Monoclinic HfNbTi2C4 from first principles

The starting structure is a calculated one from the Alexandria database (agm004811159).

Method
We optimised the atoms and lattice with plane-wave r2SCAN in our DFT code, keeping the symmetry. For comparison we relaxed it with PBEsol (our DFT code).

Computing times, on virtual CPUs of a shared AMD EPYC server
Method | k-points | One run
r2SCAN (our DFT code) | 8×12×8 | 1.8 min on 1 CPU
PBEsol (our DFT code) | 8×12×8 | 67 s on 1 CPU
v2-sregTM (VASP) | 8×12×8 | not given
rSCAN (VASP) | 8×12×8 | not given
HSE06 (our DFT code) | 7×10×7 | 56 s on 6 CPUs
HSEsol+SOC (our DFT code) | 7×10×7 | 9.8 min on 16 CPUs
PBEsol+DMFT (w2dynamics) | 12×8×6 | not given
One run is the wall time to compute the 8-atom cell from scratch, at fixed geometry with those k-points, plus any analysis of its bands, orbitals and charges, which differs between methods. DMFT's k-points and times are for primitive cells, which can have fewer atoms, and one run covers its bands and all the iterations of its loop.

The formation energy's elemental references include diamond-cubic C. The resistivity is only the part that phonons cause in a perfect, ordered crystal, by the Boltzmann equation with harmonic phonons and no thermal expansion. In tests, half of 74 compounds measured 1.1 to 2 times r2SCAN's value, or 1.2 to 2.1 times PBEsol's, in part from their defects. A quarter measured more, carbides often several times as much, and a few about a third less than was computed. Spin-orbit coupling is left out, and can matter with Hf: in tests with Ta, W, Re, Ir and Pt, leaving it out put the resistivity 4 to 36% low. The mean over directions is the inverse of the mean conductivity, and is near a polycrystal's value.

Structure
data_HfNbTi2C4
_symmetry_space_group_name_H-M 'P2/m'
_symmetry_Int_Tables_number 10
_cell_length_a 5.43
_cell_length_b 3.151
_cell_length_c 5.458
_cell_angle_alpha 90
_cell_angle_beta 109.52
_cell_angle_gamma 90
loop_
_atom_site_label
_atom_site_fract_x
_atom_site_fract_y
_atom_site_fract_z
C1 0.743 0 0.2514
C2 0.2595 0.5 0.2572
Ti1 0.5 0.5 0
Ti2 0.5 0 0.5
Nb1 0 0.5 0.5
Hf1 0 0 0

Stability
At 0 K, r2SCAN finds no imaginary vibration in a supercell of 128 atoms.

Properties
Property | r2SCAN | PBEsol
Formation energy (eV/atom) | −0.982 | −0.873
Volume per atom (Å³) | 11.00 | 10.76
Resistivity from phonons at 300 K (mean over directions), in μΩ cm | 17.1 | 16.2
Bulk modulus (GPa) | n/a | 274

It has no band gap in r2SCAN, and the states at the Fermi level are mainly Ti d and C p. It has none in HSE06 or HSEsol+SOC either. Dynamical mean-field theory (PBEsol+DMFT in w2dynamics; U = 3 eV and J = 0.48 eV on Nb d; U = 3.7 eV and J = 0.57 eV on Ti d) describes the paramagnet at 600 K. Such results depend on U and J. The paramagnet is a Fermi liquid. It has a mass enhancement of 1.0 and no large unscreened d moment.